Crystal record: Cu3Ga2AlO6 (C2/m)

This crystal was derived from Cu3In2AlO6 (C2/m; itself made from CuInO2 by substitution) by replacing In by Ga.

How was it computed?
We optimised the atoms and lattice with plane-wave PBE in VASP, keeping the symmetry. We then ran the hybrid PBE0 (VASP) and mBJ (VASP) on the result. For comparison we relaxed it with the machine-learned potential SevenNet-0.

Computing times, on virtual CPUs of a shared server
Method | k-points | One run
PBE (VASP) | 5×5×4 | 4.9 min on 1 CPU
mBJ (VASP) | 5×5×4 | 18 min on 2 CPUs
PBE0 (VASP) | 3×3×2 | 5.2 min on 6 CPUs
SevenNet-0 | n/a | under 1 s on 1 CPU
One run is the wall time to compute the 12-atom cell from scratch, at fixed geometry with those k-points, plus any analysis of its bands, orbitals and charges, which differs between methods.

Where are the atoms?
data_Cu3Ga2AlO6
_symmetry_space_group_name_H-M 'C2/m'
_symmetry_Int_Tables_number 12
_cell_length_a 5.154
_cell_length_b 8.929
_cell_length_c 6.008
_cell_angle_alpha 90
_cell_angle_beta 106.62
_cell_angle_gamma 90
loop_
_atom_site_label
_atom_site_fract_x
_atom_site_fract_y
_atom_site_fract_z
O1 0.1026 0.1607 0.3259
O2 0.6206 0 0.3257
Al1 0 0 0.5
Cu1 0 0.1623 0
Cu2 0 0.5 0
Ga1 0 0.3333 0.5

Al has 6 O at 1.94 Å; Ga has 6 O at 2.02 Å.

What does the calculation predict?
Band gap (eV): PBE gives 1.12, PBE0 gives 3.35, mBJ gives 1.44
Formation energy (eV/atom): PBE gives −1.569, SevenNet-0 gives −1.608
Volume per atom (Å³): PBE gives 11.04, SevenNet-0 gives 10.97
Bulk modulus (GPa): SevenNet-0 gives 157
Harmonic-mean electron mass (m_e): PBE gives 0.512, mBJ gives 0.588
Highest TO phonon at Γ (cm⁻¹): PBE gives 694, SevenNet-0 gives 679

In PBE the gap is nearly direct; the valence edge is mainly Cu d.

What is known of its stability?
At 0 K, PBE finds no imaginary vibration at the zone centre.